Relaxed structures: AgCuGa2Se4

Biaxial strain was applied to AgCuGa2Se4 in the (001) plane. Positive strain is tensile. The atoms and the rest of the lattice relaxed, so that the only stress is the imposed one.

AgCuGa2Se4 (I-4), relaxed in PBE (VASP):
{"group": "I-4", "cell": {"a": 5.841, "c": 11.347}, "sites": [["Ag", "2a", 0, 0, 0], ["Cu", "2d", 0, 0.5, 0.75], ["Ga", "2b", 0, 0, 0.5], ["Ga", "2c", 0, 0.5, 0.25], ["Se", "8g", 0.2356, 0.7608, 0.6315]]}

AgCuGa2Se4 (I-4), -2% biaxial strain in the (001) plane, relaxed in PBE (VASP):
{"group": "I-4", "cell": {"a": 5.725, "c": 11.629}, "sites": [["Ag", "2a", 0, 0, 0], ["Cu", "2d", 0, 0.5, 0.75], ["Ga", "2b", 0, 0, 0.5], ["Ga", "2c", 0, 0.5, 0.25], ["Se", "8g", 0.2355, 0.7593, 0.6315]]}

AgCuGa2Se4 (I-4), -1% biaxial strain in the (001) plane, relaxed in PBE (VASP):
{"group": "I-4", "cell": {"a": 5.783, "c": 11.489}, "sites": [["Ag", "2a", 0, 0, 0], ["Cu", "2d", 0, 0.5, 0.75], ["Ga", "2b", 0, 0, 0.5], ["Ga", "2c", 0, 0.5, 0.25], ["Se", "8g", 0.2355, 0.7601, 0.6315]]}

AgCuGa2Se4 (I-4), +1% biaxial strain in the (001) plane, relaxed in PBE (VASP):
{"group": "I-4", "cell": {"a": 5.9, "c": 11.205}, "sites": [["Ag", "2a", 0, 0, 0], ["Cu", "2d", 0, 0.5, 0.75], ["Ga", "2b", 0, 0, 0.5], ["Ga", "2c", 0, 0.5, 0.25], ["Se", "8g", 0.2356, 0.7615, 0.6316]]}

AgCuGa2Se4 (I-4), +2% biaxial strain in the (001) plane, relaxed in PBE (VASP):
{"group": "I-4", "cell": {"a": 5.958, "c": 11.06}, "sites": [["Ag", "2a", 0, 0, 0], ["Cu", "2d", 0, 0.5, 0.75], ["Ga", "2b", 0, 0, 0.5], ["Ga", "2c", 0, 0.5, 0.25], ["Se", "8g", 0.2356, 0.7623, 0.6316]]}

AgCuGa2Se4 (I-4), +2% biaxial strain in the (001) plane, other dimensions held, relaxed in PBE (VASP):
{"group": "I-4", "cell": {"a": 5.958, "c": 11.347}, "sites": [["Ag", "2a", 0, 0, 0], ["Cu", "2d", 0, 0.5, 0.75], ["Ga", "2b", 0, 0, 0.5], ["Ga", "2c", 0, 0.5, 0.25], ["Se", "8g", 0.2357, 0.7624, 0.6315]]}
